Crystal record: V3GeO8 (Immm)

This crystal was modelled from GeO2 (Pnnm) by replacing 75% of the Ge by V in an ordered pattern.

Structure relaxed by r2SCAN in the program VASP. Relaxed separately: PBEsol (VASP).

Computing times, on virtual CPUs of a shared Intel Xeon server
Method | k-points | One run
r2SCAN (VASP) | 7×7×7 | not given
PBEsol (VASP) | 7×7×7 | not given
HSE06 (VASP) | 4×4×4 | not given
PBEsol+DMFT (w2dynamics) | 8×8×8 | 28 min on 8 CPUs
One run is the wall time to compute the 12-atom cell from scratch, at fixed geometry with those k-points, plus any analysis of its bands, orbitals and charges, which differs between methods. DMFT's k-points and times are for primitive cells, which can have fewer atoms, and one run covers its bands and all the iterations of its loop.

r2SCAN often misses the gap of magnetic compounds like this one. Optical values are for the mean permittivity over polarisations, from direct transitions, broadened by 0.1 eV or more, and lack excitons, local fields and phonons. They have a k-mesh of their own (10×10×10), which can leave them a few per cent off. Free electrons have Gaussian fillings of 0.2 eV here, and an assumed damping of 0.1 eV. In tests on transparent crystals, the index at 589 nm was typically 11% too high in PBEsol and 6% too high in r2SCAN. In tests on known metals, the reflectance of orange or red light was typically 5 points off, but up to 30 in coloured ones such as copper and gold. Where d or f shells are partly filled, semilocal DFT can put their empty levels several eV too low, or make an insulator a metal, and the spectrum is then far off. In tests on known crystals, the index and extinction at 193 nm were typically 0.1 off, and at times 0.6. The density of states is a broadened average over interpolated bands, and can be 20% or more from the value at the Fermi level itself. The spins were started parallel, and another order may lie lower.

The crystal is orthorhombic, Immm (No. 71), with a = 5.927 Å, b = 6.260 Å, c = 6.280 Å. Its sites are O 8n (0.242, 0.302, 0), 4i (0, 0, 0.203), 4j (1/2, 0, 0.198); V 4e (0.251, 0, 0), 2c (0, 0, 1/2); Ge 2d (0, 1/2, 0).

Property | r2SCAN | PBEsol
Formation energy (eV/atom) | −2.453 | −2.271
Spin moment per atom (μB) | 0.25 | 0.25
Volume per atom (Å³) | 9.71 | 9.65
Reflectance at 589 nm (%) | 28.8 | 22.6
Refractive index at 589 nm | 3.28 | 2.80
Extinction coefficient at 193 nm | 1.21 | 1.33
Density of states within 0.4 eV of E_F (states/eV per atom) | 0.24 | 0.45

It has no band gap in r2SCAN, and the states at the Fermi level are mainly V d. Dynamical mean-field theory (PBEsol+DMFT in w2dynamics; U = 5.8 eV and J = 0.64 eV on V d; a static U of 8 eV on O p) describes the paramagnet at 600 K. Such results depend on U and J, and a gap is typically 0.6 eV off. The paramagnet is an insulator, whose states are 87% V d just below the gap and 91% just above. It has a gap of about 0.3 eV and unscreened d moments of up to 1.0 μB.